Magnetic moments of TmNiSn4 (Cmmm)

The starting structure is Materials Project mp-1207718.

VASP relaxed the atoms and the lattice in PBE, with PBE PAW potentials (Ni_pv, Sn_d, Tm_3), a 520 eV cutoff, Gaussian smearing of 0.1 eV and 6×6×6 k-points along the computed cell's own vectors. The spins are collinear and spin–orbit coupling is left out, so no moment has an orbital part. An atom's moment is the part within a sphere round it, so the atoms' moments needn't add up to the cell's.

Computing times, on virtual CPUs of a shared server
Method | k-points | Work | Runs | Total CPU time
PBE (VASP) | 6×6×6 | 1 cell of 12 atoms, relaxed | 7 | 13 h
A total includes any relaxation, mostly from another method's geometry, and further runs for band edges, spin states, other properties or references, whose cells and meshes can differ.

A machine-learned potential finds that the relaxed structure, once disturbed, distorts and gains about 45 meV per atom or more. The 4f electrons of Tm are frozen in the core, as in Tm³⁺, so no computed moment includes theirs. By Hund's rules the free ion has 7 μB, from spin and orbit together, and a crystal's field can lower that. The PBE formation energy is against the pure elements, each relaxed by the same method, and has no fitted corrections. In a test on known compounds, such values lay typically 0.05 eV per atom from measured enthalpies, and over 0.18 in one case of ten. It doesn't show whether the crystal is stable against other compounds.

Net spin moment of the 12-atom cell, without the 4f electrons of Tm: PBE gives 0.00 μB
Formation energy: PBE gives −0.315 eV/atom
Volume: PBE gives 23.31 Å³ per atom

In PBE the state given has no atom with a moment of 0.1 μB or more, and no gap or one of under 0.1 eV. Its spins started with sizes of 1.5 μB on Ni. The crystal was first relaxed from a start with parallel spins, and two other patterns of signs were then tried at that geometry. Both ended with much the same moments as the first. An order that wasn't tried may lie lower. The relaxation kept the symmetry of the atoms and their starting spins. Any distortions of under 0.02 Å were then averaged out.

The crystal is orthorhombic, Cmmm (No. 65), with a = 4.398 Å, b = 28.416 Å, c = 4.477 Å. These and the sites are of the conventional cell, and the computed one has 12 atoms.

Element | Site | Position | Spin moment in PBE, without the 4f electrons of Tm (μB)
Ni | 4i | 0, 0.4470, 0 | 0.00
Sn | 4j | 0, 0.3904, 1/2 | 0.00
Sn | 4i | 0, 0.2862, 0 | 0.00
Sn | 4i | 0, 0.1104, 0 | 0.00
Sn | 2a | 0, 0, 0 | 0.00
Sn | 2c | 0, 1/2, 1/2 | 0.00
Tm | 4j | 0, 0.1946, 1/2 | 0.00